Relaxed structures: MnCoF4

A uniaxial stress strained MnCoF4 along [100]. Positive strain is tensile. Indices refer to the conventional cell of the ordered crystal (Cmmm). On the tetragonal axes of the simpler crystal in which Mn and Co aren't told apart, [100] is of the type <110>. The atoms and the rest of the lattice relaxed, so that the only stress is the imposed one.

MnCoF4 (Cmmm), -1.6% uniaxial strain along [100], spin-polarized, relaxed in PBEsol (VASP):
{"group": "Cmmm", "cell": {"a": 6.599, "b": 6.701, "c": 3.239}, "sites": [["Co", "2a", 0, 0, 0], ["F", "4g", 0.201, 0.5, 0], ["F", "4j", 0, 0.1917, 0.5], ["Mn", "2c", 0, 0.5, 0.5]]}

MnCoF4 (Cmmm), -0.8% uniaxial strain along [100], spin-polarized, relaxed in PBEsol (VASP):
{"group": "Cmmm", "cell": {"a": 6.653, "b": 6.704, "c": 3.225}, "sites": [["Co", "2a", 0, 0, 0], ["F", "4g", 0.2017, 0.5, 0], ["F", "4j", 0, 0.1919, 0.5], ["Mn", "2c", 0, 0.5, 0.5]]}

MnCoF4 (Cmmm), +0.8% uniaxial strain along [100], spin-polarized, relaxed in PBEsol (VASP):
{"group": "Cmmm", "cell": {"a": 6.71, "b": 6.76, "c": 3.198}, "sites": [["Co", "2a", 0, 0, 0], ["F", "4h", 0.1923, 0, 0.5], ["F", "4i", 0, 0.2972, 0], ["Mn", "2c", 0, 0.5, 0.5]]}

MnCoF4 (Cmmm), +1.6% uniaxial strain along [100], spin-polarized, relaxed in PBEsol (VASP):
{"group": "Cmmm", "cell": {"a": 6.713, "b": 6.814, "c": 3.184}, "sites": [["Co", "2a", 0, 0, 0], ["F", "4h", 0.1925, 0, 0.5], ["F", "4i", 0, 0.2967, 0], ["Mn", "2c", 0, 0.5, 0.5]]}

MnCoF4 (Cmmm), +1.6% uniaxial strain along [100], other dimensions held, spin-polarized, relaxed in PBEsol (VASP):
{"group": "Cmmm", "cell": {"a": 6.708, "b": 6.814, "c": 3.211}, "sites": [["Co", "2a", 0, 0, 0], ["F", "4h", 0.1918, 0, 0.5], ["F", "4i", 0, 0.2971, 0], ["Mn", "2c", 0, 0.5, 0.5]]}
